Relaxed structures: PdPS

In PdPS, one S atom in 16 was replaced by Se or Sb. All runs used one cell of 48 atoms, in which the atoms and the lattice relaxed.

PdPS (Pbcn), relaxed in r2SCAN+D3(BJ):
{"group": "Pbcn", "cell": {"a": 13.349, "b": 5.677, "c": 5.696}, "sites": [["P", "8d", 0.0816, 0.1305, 0.7808], ["Pd", "8d", 0.1132, 0.2467, 0.1586], ["S", "8d", 0.1528, 0.3639, 0.5455]]}

PdPS (Pbcn), relaxed in HSE06+D3(BJ):
{"group": "Pbcn", "cell": {"a": 13.011, "b": 5.63, "c": 5.647}, "sites": [["P", "8d", 0.0827, 0.1297, 0.781], ["Pd", "8d", 0.1157, 0.2478, 0.1588], ["S", "8d", 0.1544, 0.3639, 0.5449]]}

Se substituting for S in PdPS (Pbcn), 1 in 16, relaxed in r2SCAN+D3(BJ):
48
Lattice="-0.0057 5.6895 5.7058 0.0151 -5.6866 5.7028 13.3788 -0.0242 0.0104" pbc="T T T"
P 12.279 -0.754 1.258
P 1.079 -0.733 1.606
Pd 8.213 -1.46 1.953
Pd 11.86 1.391 1.958
S 11.33 -2.081 2.602
S 8.734 0.755 2.597
S 4.673 -0.795 3.116
Se 2.195 2.07 3.114
Pd 1.487 -1.415 3.763
Pd 5.194 1.424 3.76
P 7.797 -2.12 4.108
P 12.269 0.732 4.111
P 7.788 3.57 4.11
P 5.615 -2.123 4.458
P 1.056 0.702 4.498
P 5.609 3.57 4.461
Pd 8.225 -4.265 4.8
Pd 11.852 -1.413 4.812
Pd 8.207 1.425 4.804
Pd 11.847 4.278 4.81
S 11.334 -3.626 5.458
S 8.735 -0.786 5.452
S 11.333 2.063 5.454
S 8.73 4.9 5.454
S 4.683 -4.934 5.964
S 2.029 -2.065 5.96
S 4.665 0.749 5.967
S 2.009 3.625 5.97
Pd 1.513 -4.282 6.58
Pd 5.205 -1.462 6.611
Pd 1.489 1.4 6.623
Pd 5.188 4.228 6.614
P 7.811 -3.604 6.953
P 12.279 -0.751 6.967
P 7.787 2.086 6.957
P 5.632 -3.606 7.305
P 1.084 -0.741 7.316
P 5.606 2.082 7.307
Pd 8.22 -1.461 7.657
Pd 11.849 1.394 7.66
S 11.339 -2.084 8.307
S 8.733 0.757 8.298
S 4.681 -0.791 8.817
S 2.031 2.077 8.816
Pd 1.515 -1.366 9.468
Pd 5.197 1.423 9.463
P 12.266 0.737 9.812
P 1.063 0.762 10.15

Se substituting for S in PdPS (Pbcn), 1 in 16, relaxed in rVV10:
48
Lattice="0.0023 5.7813 5.8091 0.0205 -5.777 5.8046 13.6577 -0.0209 0.0261" pbc="T T T"
P 12.541 -0.766 1.304
P 1.099 -0.746 1.64
Pd 8.38 -1.478 1.979
Pd 12.115 1.421 2.015
S 8.928 0.774 2.633
S 11.561 -2.106 2.665
S 4.766 -0.815 3.185
Se 2.259 2.1 3.179
Pd 1.518 -1.439 3.836
Pd 5.309 1.445 3.836
P 7.958 -2.147 4.174
P 12.535 0.751 4.206
P 7.951 3.634 4.178
P 5.742 -2.151 4.545
P 5.738 3.633 4.548
P 1.078 0.715 4.59
Pd 8.395 -4.332 4.88
Pd 12.109 -1.434 4.92
Pd 8.378 1.448 4.884
Pd 12.105 4.347 4.921
S 8.931 -0.804 5.534
S 8.928 4.975 5.537
S 11.569 -3.687 5.572
S 11.569 2.092 5.569
S 4.777 -5.006 6.087
S 2.087 -2.088 6.075
S 4.761 0.771 6.091
S 2.067 3.69 6.089
Pd 1.548 -4.344 6.702
Pd 5.325 -1.479 6.74
Pd 5.309 4.299 6.741
Pd 1.524 1.426 6.751
P 7.977 -3.663 7.076
P 12.547 -0.767 7.116
P 7.952 2.118 7.078
P 5.763 -3.666 7.442
P 5.736 2.114 7.449
P 1.11 -0.756 7.453
Pd 8.394 -1.476 7.786
Pd 12.109 1.421 7.82
S 8.933 0.779 8.436
S 11.575 -2.107 8.476
S 4.78 -0.806 8.992
S 2.093 2.109 8.984
Pd 1.554 -1.385 9.645
Pd 5.32 1.446 9.645
P 12.539 0.757 10.011
P 1.092 0.783 10.336

Sb substituting for S in PdPS (Pbcn), 1 in 16, relaxed in r2SCAN+D3(BJ):
48
Lattice="-0.0476 5.7177 5.7394 -0.0414 -5.7042 5.7256 13.2824 -0.0075 -0.1019" pbc="T T T"
P 12.191 -0.742 1.175
P 1.084 -0.747 1.656
Pd 8.143 -1.448 1.888
Pd 11.772 1.404 1.882
S 11.221 -2.076 2.51
S 8.638 0.774 2.549
S 4.611 -0.769 3.03
Sb 2.372 2.088 3.143
Pd 5.061 1.483 3.68
Pd 1.418 -1.472 3.826
P 7.713 -2.105 4.048
P 12.155 0.734 4.044
P 7.698 3.612 4.051
P 5.533 -2.1 4.386
P 5.521 3.642 4.395
P 1.01 0.63 4.61
Pd 11.704 -1.41 4.744
Pd 8.129 -4.254 4.75
Pd 8.093 1.462 4.753
Pd 11.715 4.31 4.751
S 11.175 -3.626 5.396
S 8.616 -0.76 5.406
S 11.214 2.082 5.381
S 8.619 4.939 5.412
S 4.582 -4.915 5.883
S 4.573 0.786 5.911
S 1.958 -2.099 6.016
S 1.933 3.602 6.051
Pd 5.105 -1.431 6.543
Pd 5.071 4.283 6.548
Pd 1.525 -4.344 6.588
Pd 1.401 1.355 6.724
P 7.705 -3.591 6.908
P 12.121 -0.753 6.923
P 7.671 2.126 6.918
P 5.524 -3.581 7.224
P 5.492 2.137 7.254
P 1.027 -0.792 7.409
Pd 8.093 -1.44 7.618
Pd 11.674 1.407 7.602
S 11.169 -2.083 8.261
S 8.583 0.785 8.27
S 4.575 -0.736 8.753
S 1.928 2.078 8.889
Pd 5.07 1.478 9.413
Pd 1.491 -1.328 9.573
P 12.047 0.759 9.766
P 0.917 0.789 10.2

Sb substituting for S in PdPS (Pbcn), 1 in 16, relaxed in rVV10:
48
Lattice="-0.0455 5.8138 5.8437 -0.0382 -5.8003 5.83 13.5576 -0.0087 -0.0955" pbc="T T T"
P 12.444 -0.76 1.205
P 1.1 -0.76 1.695
Pd 8.311 -1.474 1.911
Pd 12.016 1.429 1.923
S 11.442 -2.105 2.558
S 8.833 0.787 2.582
S 4.704 -0.793 3.098
Sb 2.43 2.127 3.212
Pd 5.184 1.498 3.758
Pd 1.442 -1.49 3.907
P 7.873 -2.14 4.114
P 12.408 0.752 4.127
P 7.862 3.674 4.117
P 5.657 -2.136 4.473
P 5.649 3.703 4.482
P 1.023 0.654 4.701
Pd 8.301 -4.333 4.826
Pd 11.947 -1.436 4.837
Pd 8.263 1.479 4.828
Pd 11.96 4.382 4.844
S 11.4 -3.691 5.498
S 8.81 -0.782 5.489
S 11.436 2.113 5.482
S 8.815 5.013 5.496
S 4.679 -4.999 6.004
S 4.666 0.798 6.033
S 2.008 -2.121 6.141
S 1.983 3.673 6.176
Pd 1.544 -4.406 6.719
Pd 5.226 -1.458 6.672
Pd 5.192 4.353 6.678
Pd 1.422 1.385 6.856
P 7.872 -3.662 7.025
P 7.832 2.152 7.037
P 12.374 -0.77 7.057
P 5.655 -3.652 7.363
P 5.616 2.161 7.393
P 1.042 -0.803 7.552
Pd 8.266 -1.466 7.745
Pd 11.918 1.434 7.747
S 11.397 -2.114 8.414
S 8.78 0.799 8.405
S 4.67 -0.76 8.927
S 1.973 2.116 9.065
Pd 5.19 1.494 9.594
Pd 1.516 -1.346 9.759
P 12.305 0.779 9.952
P 0.937 0.814 10.395

Sb substituting for S in PdPS (Pbcn), 1 in 16, relaxed in HSE06+D3(BJ):
48
Lattice="-0.0386 5.6704 5.6898 -0.0303 -5.6539 5.6731 12.9564 -0.0101 -0.0803" pbc="T T T"
P 11.888 -0.734 1.179
P 1.08 -0.74 1.634
Pd 7.973 -1.427 1.886
Pd 11.469 1.398 1.879
S 10.933 -2.06 2.508
S 8.45 0.769 2.546
S 4.483 -0.76 3.019
Sb 2.308 2.071 3.103
Pd 4.942 1.456 3.671
Pd 1.427 -1.466 3.785
P 7.538 -2.091 4.029
P 11.846 0.721 4.024
P 7.528 3.58 4.034
P 5.384 -2.089 4.366
P 5.378 3.604 4.376
P 1 0.613 4.57
Pd 7.965 -4.224 4.721
Pd 11.391 -1.407 4.715
Pd 7.928 1.444 4.727
Pd 11.414 4.264 4.722
S 10.897 -3.598 5.368
S 8.427 -0.752 5.377
S 10.928 2.064 5.353
S 8.437 4.899 5.386
S 4.454 -4.873 5.848
S 4.445 0.78 5.869
S 1.941 -2.081 5.954
S 1.917 3.569 5.983
Pd 1.536 -4.306 6.508
Pd 4.951 -1.412 6.505
Pd 4.917 4.253 6.512
Pd 1.414 1.354 6.658
P 7.541 -3.553 6.861
P 11.822 -0.741 6.875
P 7.502 2.115 6.873
P 5.386 -3.546 7.179
P 5.348 2.122 7.207
P 1.026 -0.778 7.333
Pd 11.369 1.403 7.548
Pd 7.936 -1.418 7.564
S 10.894 -2.067 8.208
S 8.4 0.781 8.217
S 4.45 -0.732 8.692
S 1.931 2.067 8.794
Pd 4.919 1.458 9.35
Pd 1.501 -1.312 9.481
P 11.757 0.75 9.692
P 0.93 0.785 10.095
